Relaxed structures: LaCuO3

Biaxial strain was applied to LaCuO3 in the (0001) plane. Positive strain is tensile. The atoms and the rest of the lattice relaxed, so that the only stress is the imposed one.

LaCuO3 (R-3c), relaxed in vdW-DF-cx (SIESTA):
{"group": "R-3c", "cell": {"a": 5.505, "c": 13.117}, "sites": [["Cu", "6b", 0, 0, 0], ["La", "6a", 0, 0, 0.25], ["O", "18e", 0, 0.4492, 0.25]]}

LaCuO3 (R-3c), -0.5% biaxial strain in the (0001) plane, relaxed in vdW-DF-cx (SIESTA):
{"group": "R-3c", "cell": {"a": 5.478, "c": 13.178}, "sites": [["Cu", "6b", 0, 0, 0], ["La", "6a", 0, 0, 0.25], ["O", "18e", 0, 0.4518, 0.25]]}

LaCuO3 (R-3c), +0.5% biaxial strain in the (0001) plane, relaxed in vdW-DF-cx (SIESTA):
{"group": "R-3c", "cell": {"a": 5.533, "c": 13.057}, "sites": [["Cu", "6b", 0, 0, 0], ["La", "6a", 0, 0, 0.25], ["O", "18e", 0, 0.4472, 0.25]]}

LaCuO3 (R-3c), +1% biaxial strain in the (0001) plane, relaxed in vdW-DF-cx (SIESTA):
{"group": "R-3c", "cell": {"a": 5.56, "c": 13.002}, "sites": [["Cu", "6b", 0, 0, 0], ["La", "6a", 0, 0, 0.25], ["O", "18e", 0, 0.4449, 0.25]]}

LaCuO3 (R-3c), +1% biaxial strain in the (0001) plane, other dimensions held, relaxed in vdW-DF-cx (SIESTA):
{"group": "R-3c", "cell": {"a": 5.56, "c": 13.117}, "sites": [["Cu", "6b", 0, 0, 0], ["La", "6a", 0, 0, 0.25], ["O", "18e", 0, 0.4454, 0.25]]}
